Relaxed structures: HfTiVSe6

One point defect at a time was put into a sheet of HfTiVSe6: Se vacancy (next to 2 Ti and 1 V); Se vacancy (next to 1 Hf and 2 Ti); Se vacancy (next to 2 Hf and 1 Ti). The perfect cell has 27 atoms. Its lattice was held, and the atoms relaxed.

A sheet of HfTiVSe6, spin-polarized, relaxed in r2SCAN:
27
Lattice="2.0356 -10.5851 0 8.1217 7.0501 0 0 0 16.2062" pbc="T T F"
Se 5.493 -6.261 6.518
Se 4.814 -2.733 6.518
Se 4.136 0.795 6.518
Se 2.606 -8.646 6.562
Se 1.928 -5.118 6.562
Se 8.128 -3.925 6.575
Se 1.249 -1.589 6.562
Se 7.45 -0.397 6.575
Se 6.771 3.132 6.575
Hf 4.71 -8.241 8.095
Hf 4.031 -4.713 8.095
V 10.109 -3.544 8.082
Ti 6.851 -2.341 8.111
Hf 3.353 -1.185 8.095
V 9.43 -0.016 8.082
Ti 6.172 1.187 8.111
V 8.752 3.512 8.082
Ti 5.494 4.715 8.111
Se 6.179 -4.3 9.639
Se 8.831 -1.961 9.598
Se 5.501 -0.772 9.639
Se 8.153 1.568 9.598
Se 4.822 2.757 9.639
Se 7.474 5.096 9.598
Se 3.308 -6.682 9.687
Se 2.63 -3.153 9.687
Se 1.951 0.375 9.687

A sheet of HfTiVSe6, spin-polarized, relaxed in PBEsol:
27
Lattice="1.9783 -10.2875 0 7.9207 6.8572 0 0 0 16.2062" pbc="T T F"
Se 2.515 -8.406 6.543
Se 5.359 -6.081 6.483
Se 1.855 -4.977 6.543
Se 7.945 -3.806 6.549
Se 4.7 -2.652 6.483
Se 1.196 -1.548 6.543
Se 7.286 -0.377 6.549
Se 4.04 0.777 6.483
Se 6.626 3.052 6.549
Hf 4.593 -8.007 8.095
Hf 3.934 -4.577 8.095
V 9.846 -3.441 8.085
Ti 6.682 -2.271 8.108
Hf 3.274 -1.148 8.095
V 9.187 -0.011 8.085
Ti 6.023 1.158 8.108
V 8.527 3.418 8.085
Ti 5.363 4.587 8.108
Se 8.621 -1.898 9.627
Se 7.961 1.531 9.627
Se 7.302 4.96 9.627
Se 3.184 -6.5 9.708
Se 6.024 -4.176 9.669
Se 2.525 -3.07 9.708
Se 5.365 -0.746 9.669
Se 1.866 0.359 9.708
Se 4.705 2.683 9.669

A neutral Se vacancy (next to 2 Ti and 1 V) in a sheet of HfTiVSe6, 27-atom cell, spin-polarized, relaxed in r2SCAN:
26
Lattice="2.0356 -10.5851 0 8.1217 7.0501 0 0 0 16.2062" pbc="T T F"
Se 2.672 -8.633 6.509
Se 1.886 -5.131 6.507
Se 4.797 -2.736 6.491
Se 1.205 -1.593 6.507
Se 5.604 -6.259 6.568
Se 8.111 -3.975 6.623
Se 7.415 -0.357 6.623
Se 4.24 0.834 6.568
Hf 3.949 -4.72 7.984
Ti 6.912 -2.33 8.011
Hf 3.274 -1.208 7.984
V 0.867 -3.492 8.133
V 10.126 -3.398 8.073
V 9.5 -0.145 8.073
Hf 2.733 2.355 8.149
Ti 7.301 -5.651 8.345
Ti 6.041 0.899 8.345
Se 8.143 1.612 9.432
Se 7.481 5.051 9.432
Se 8.799 -1.967 9.635
Se 4.885 2.769 9.627
Se 3.302 -6.68 9.655
Se 6.062 -4.202 9.718
Se 2.741 -3.132 9.696
Se 5.428 -0.906 9.718
Se 1.946 0.371 9.655

A neutral Se vacancy (next to 2 Ti and 1 V) in a sheet of HfTiVSe6, 27-atom cell, spin-polarized, relaxed in PBEsol:
26
Lattice="1.9783 -10.2875 0 7.9207 6.8572 0 0 0 16.2062" pbc="T T F"
Se 4.692 -2.654 6.427
Se 2.547 -8.4 6.495
Se 5.445 -6.076 6.49
Se 1.748 -4.945 6.547
Se 1.108 -1.618 6.547
Se 4.122 0.804 6.49
Se 7.94 -3.884 6.578
Se 7.252 -0.307 6.578
Hf 3.876 -4.594 7.967
Ti 6.749 -2.258 8.001
Hf 3.214 -1.154 7.967
V 1.959 -10.163 8.094
V 1.347 -6.981 8.094
Hf 2.673 2.292 8.096
V 0.877 -3.387 8.248
Ti 7.146 -5.49 8.297
Ti 5.919 0.89 8.297
Se 7.934 1.569 9.519
Se 7.291 4.915 9.519
Se 4.744 2.69 9.636
Se 3.205 -6.495 9.676
Se 5.9 -4.069 9.708
Se 2.676 -3.041 9.749
Se 8.596 -1.903 9.658
Se 5.289 -0.891 9.708
Se 1.886 0.362 9.676

A neutral Se vacancy (next to 1 Hf and 2 Ti) in a sheet of HfTiVSe6, 27-atom cell, spin-polarized, relaxed in r2SCAN:
26
Lattice="2.0356 -10.5851 0 8.1217 7.0501 0 0 0 16.2062" pbc="T T F"
Se 2.472 -8.672 6.489
Se 8.158 -3.83 6.484
Se 7.512 -0.474 6.484
Se 1.961 -5.097 6.565
Se 4.79 -2.738 6.568
Se 1.288 -1.596 6.565
Se 6.729 3.123 6.639
Se 5.514 -6.329 6.668
Se 4.13 0.866 6.668
Ti 7.621 -5.635 7.898
Ti 6.344 1.003 7.898
Hf 4.372 -8.306 7.975
V 9.41 0.169 8.11
V 8.793 3.52 8.097
V 8.123 6.862 8.11
Hf 4.067 -4.699 8.167
Ti 6.858 -2.34 8.198
Hf 3.391 -1.185 8.167
Se 8.872 -1.953 9.506
Se 6.253 -4.344 9.636
Se 5.553 -0.704 9.636
Se 8.041 1.594 9.619
Se 7.38 5.03 9.619
Se 3.293 -6.691 9.713
Se 2.643 -3.151 9.734
Se 1.934 0.379 9.713

A neutral Se vacancy (next to 1 Hf and 2 Ti) in a sheet of HfTiVSe6, 27-atom cell, spin-polarized, relaxed in PBEsol:
26
Lattice="1.9783 -10.2875 0 7.9207 6.8572 0 0 0 16.2062" pbc="T T F"
Se 2.363 -8.436 6.49
Se 1.883 -4.946 6.546
Se 7.964 -3.715 6.472
Se 4.674 -2.657 6.523
Se 1.233 -1.566 6.546
Se 7.337 -0.455 6.472
Se 5.381 -6.141 6.599
Se 4.039 0.84 6.599
Se 6.59 3.045 6.589
Ti 7.434 -5.494 7.931
Ti 6.185 1.001 7.931
Hf 4.268 -8.069 7.965
Hf 3.979 -4.567 8.15
Hf 3.32 -1.141 8.15
V 9.163 0.177 8.117
V 8.549 3.422 8.11
V 7.915 6.664 8.117
Ti 6.728 -2.262 8.179
Se 8.652 -1.892 9.578
Se 3.174 -6.512 9.728
Se 6.093 -4.234 9.67
Se 2.539 -3.068 9.737
Se 5.407 -0.666 9.67
Se 1.851 0.366 9.728
Se 7.863 1.561 9.666
Se 7.221 4.896 9.666

A neutral Se vacancy (next to 2 Hf and 1 Ti) in a sheet of HfTiVSe6, 27-atom cell, spin-polarized, relaxed in r2SCAN:
26
Lattice="2.0356 -10.5851 0 8.1217 7.0501 0 0 0 16.2062" pbc="T T F"
Se 2.715 -8.693 6.534
Se 5.451 -6.394 6.525
Se 8.104 -3.93 6.532
Se 4.727 -2.626 6.525
Se 1.333 -1.505 6.534
Se 1.895 -5.124 6.606
Se 7.46 -0.373 6.562
Se 6.79 3.113 6.562
Ti 7.492 -5.846 8.045
Hf 4.025 -4.714 7.961
Ti 6.825 -2.377 8.045
V 9.454 -0.183 8.041
V 8.712 3.676 8.041
V 10.088 -3.548 8.098
Ti 6.495 1.249 8.246
Hf 4.541 -8.138 8.305
Hf 3.235 -1.344 8.305
Se 5.473 -0.696 9.501
Se 4.825 2.677 9.501
Se 6.176 -4.301 9.573
Se 8.8 -1.96 9.601
Se 8.305 1.597 9.646
Se 7.446 5.084 9.601
Se 3.272 -6.592 9.746
Se 2.629 -3.25 9.746
Se 1.955 0.376 9.738

A neutral Se vacancy (next to 2 Hf and 1 Ti) in a sheet of HfTiVSe6, 27-atom cell, spin-polarized, relaxed in PBEsol:
26
Lattice="1.9783 -10.2875 0 7.9207 6.8572 0 0 0 16.2062" pbc="T T F"
Se 2.613 -8.456 6.514
Se 5.333 -6.236 6.487
Se 1.823 -4.983 6.548
Se 7.929 -3.809 6.532
Se 4.618 -2.519 6.487
Se 1.268 -1.466 6.514
Se 7.281 -0.353 6.535
Se 6.631 3.028 6.535
Hf 3.922 -4.58 7.935
V 9.213 -0.177 8.043
V 8.49 3.581 8.043
V 9.818 -3.446 8.096
Ti 6.659 -2.281 8.071
Ti 5.338 4.588 8.071
Ti 6.319 1.215 8.234
Hf 4.439 -7.929 8.282
Hf 3.16 -1.278 8.282
Se 6.005 -4.179 9.595
Se 8.592 -1.909 9.64
Se 5.344 -0.676 9.572
Se 8.133 1.564 9.644
Se 4.712 2.61 9.572
Se 7.271 4.96 9.64
Se 3.167 -6.406 9.741
Se 2.544 -3.164 9.741
Se 1.852 0.356 9.772
